Relaxed structures: Mo

Films of Mo with (111) faces were cut to different thicknesses. Each has the bulk's composition, and bare surfaces. The in-plane lattice was held at the bulk's, and all atoms relaxed.

The (111) surface of Mo (Im-3m), 3.6 Å film, relaxed in PBEsol (GPAW):
4
Lattice="4.4253 0 0 -2.2126 3.8324 0 0 0 15.7121" pbc="T T F"
Mo 2.213 1.277 6.704
Mo 0 2.555 7.507
Mo 0 0 8.206
Mo 2.213 1.277 9.009
